Crystal record: Pb2SiGe5 (Cm)

Pb2SiGe5 was modelled from SnSi3 (C2/m; itself made from Si by substitution) by replacing Sn by Ge, then replacing Ge by Pb, then replacing 83.3% of the Si by Ge in an ordered pattern.

Method
r2SCAN: meta-GGA DFT, gave the structure
PBEsol: plane-wave DFT, relaxed for itself
PET-OMAD-S: machine-learned potential, relaxed for itself

Computing times, on virtual CPUs of a shared AMD EPYC server
Method | k-points | One run
r2SCAN | 10×10×6 | 3.9 min on 2 CPUs
PBEsol | 10×10×6 | 4 min on 1 CPU
HSE06 | 10×10×6 | 1.8 min on 16 CPUs
PET-OMAD-S | n/a | under 1 s on 1 CPU
One run is the wall time to compute the 8-atom cell from scratch, at fixed geometry with those k-points, plus any analysis of its bands, orbitals and charges, which differs between methods.

The density of states is a broadened average over interpolated bands, and can be 20% or more from the value at the Fermi level itself.

Properties
Formation energy (eV/atom): r2SCAN gives 0.200, PBEsol gives 0.217, PET-OMAD-S gives 0.205
Volume per atom (Å³): r2SCAN gives 26.62, PBEsol gives 26.48, PET-OMAD-S gives 26.50
Bulk modulus (GPa): PBEsol gives 53, PET-OMAD-S gives 51
Density of states within 0.4 eV of E_F (states/eV per atom): r2SCAN gives 0.12, PBEsol gives 0.18
Shear modulus (GPa): PBEsol gives 27, PET-OMAD-S gives 23
Debye temperature from elasticity (K): PBEsol gives 230, PET-OMAD-S gives 211

It has no band gap in r2SCAN, and the states at the Fermi level are mainly Ge p and Pb p. It has none in HSE06 either.

Stability
At 0 K, r2SCAN finds no imaginary vibration at the zone centre. In r2SCAN it is unstable against its elements.

Structure
The crystal is monoclinic (Cm). Its primitive cell in POSCAR format:
Pb2SiGe5
1.0
7.0104 -2.104 0.0352
7.0104 2.104 0.0352
-1.2385 0 7.2134
Ge Si Pb
5 1 2
Direct
0.4603 0.4603 0.6314
0.5431 0.5431 0.3671
0.2809 0.2809 0.5814
0.7698 0.7698 0.1011
0.229 0.229 0.9044
0.7176 0.7176 0.4126
0.0334 0.0334 0.827
0.9658 0.9658 0.1751